Relaxed structures: Sc4PdNi2Zn

In Sc4PdNi2Zn, one Sc atom in 16 (next to 4 Ni, 1 Pd and 3 Zn) was replaced by Ti or Mn. All runs used one cell of 32 atoms, in which the atoms and the lattice relaxed.

Ti substituting for Sc (next to 4 Ni, 1 Pd and 3 Zn) in Sc4PdNi2Zn (R-3m), 1 in 16, relaxed in r2SCAN:
{"group": "R3m", "cell": {"a": 9.102, "c": 22.429}, "sites": [["Ni", "3a", 0, 0, 0.2496], ["Ni", "3a", 0, 0, 0.7648], ["Ni", "9b", 0.0027, 0.5014, 0.7517], ["Ni", "9b", 0.1782, 0.3565, 0.5767], ["Pd", "3a", 0, 0, 0.9995], ["Pd", "9b", 0.1671, 0.3342, 0.3325], ["Sc", "3a", 0, 0, 0.1259], ["Sc", "3a", 0, 0, 0.3743], ["Sc", "3a", 0, 0, 0.6254], ["Sc", "9b", 0.0003, 0.5002, 0.3751], ["Sc", "9b", 0.0013, 0.5006, 0.1239], ["Sc", "9b", 0.0014, 0.5007, 0.8754], ["Sc", "9b", 0.0015, 0.5008, 0.6252], ["Ti", "3a", 0, 0, 0.8756], ["Zn", "3a", 0, 0, 0.5003], ["Zn", "9b", 0.0131, 0.5065, 0.5012]]}

Ti substituting for Sc (next to 4 Ni, 1 Pd and 3 Zn) in Sc4PdNi2Zn (R-3m), 1 in 16, relaxed in PBEsol:
{"group": "R3m", "cell": {"a": 9.031, "c": 22.235}, "sites": [["Ni", "3a", 0, 0, 0.2645], ["Ni", "3a", 0, 0, 0.7496], ["Ni", "9b", 0.0032, 0.5016, 0.2517], ["Ni", "9b", 0.1778, 0.3556, 0.0768], ["Pd", "3a", 0, 0, 0.4993], ["Pd", "9b", 0.1671, 0.3342, 0.8325], ["Sc", "3a", 0, 0, 0.1256], ["Sc", "3a", 0, 0, 0.6258], ["Sc", "3a", 0, 0, 0.8743], ["Sc", "9b", 0.0004, 0.5002, 0.875], ["Sc", "9b", 0.0013, 0.5007, 0.1253], ["Sc", "9b", 0.0014, 0.5007, 0.6239], ["Sc", "9b", 0.0015, 0.5008, 0.3754], ["Ti", "3a", 0, 0, 0.3757], ["Zn", "3a", 0, 0, 0.0005], ["Zn", "9b", 0.0127, 0.5064, 0.0011]]}

Mn substituting for Sc (next to 4 Ni, 1 Pd and 3 Zn) in Sc4PdNi2Zn (R-3m), 1 in 16, spin-polarized, relaxed in r2SCAN:
{"group": "R3m", "cell": {"a": 9.088, "c": 22.391}, "sites": [["Mn", "3a", 0, 0, 0.3762], ["Ni", "3a", 0, 0, 0.2532], ["Ni", "3a", 0, 0, 0.7508], ["Ni", "9b", 0.0003, 0.5002, 0.25], ["Ni", "9b", 0.1672, 0.3343, 0.08], ["Pd", "3a", 0, 0, 0.5014], ["Pd", "9b", 0.0018, 0.5009, 0.4997], ["Sc", "3a", 0, 0, 0.1255], ["Sc", "3a", 0, 0, 0.6266], ["Sc", "3a", 0, 0, 0.8747], ["Sc", "9b", 0.0002, 0.5001, 0.8748], ["Sc", "9b", 0.0017, 0.5008, 0.3754], ["Sc", "9b", 0.0059, 0.503, 0.1244], ["Sc", "9b", 0.1671, 0.3342, 0.9579], ["Zn", "3a", 0, 0, 0.001], ["Zn", "9b", 0.0139, 0.507, 0.0013]]}

Mn substituting for Sc (next to 4 Ni, 1 Pd and 3 Zn) in Sc4PdNi2Zn (R-3m), 1 in 16, spin-polarized, relaxed in PBEsol:
{"group": "R3m", "cell": {"a": 8.996, "c": 22.229}, "sites": [["Mn", "3a", 0, 0, 0.3778], ["Ni", "3a", 0, 0, 0.2602], ["Ni", "3a", 0, 0, 0.7519], ["Ni", "9b", 0.0005, 0.5003, 0.7445], ["Ni", "9b", 0.0027, 0.5013, 0.2489], ["Pd", "3a", 0, 0, 0.5029], ["Pd", "9b", 0.0034, 0.5017, 0.4989], ["Sc", "3a", 0, 0, 0.1261], ["Sc", "3a", 0, 0, 0.6272], ["Sc", "3a", 0, 0, 0.8748], ["Sc", "9b", 0.0017, 0.5009, 0.8752], ["Sc", "9b", 0.0024, 0.5012, 0.624], ["Sc", "9b", 0.0036, 0.5018, 0.375], ["Sc", "9b", 0.0085, 0.5043, 0.1241], ["Zn", "3a", 0, 0, 0.003], ["Zn", "9b", 0.0219, 0.511, 0.0014]]}
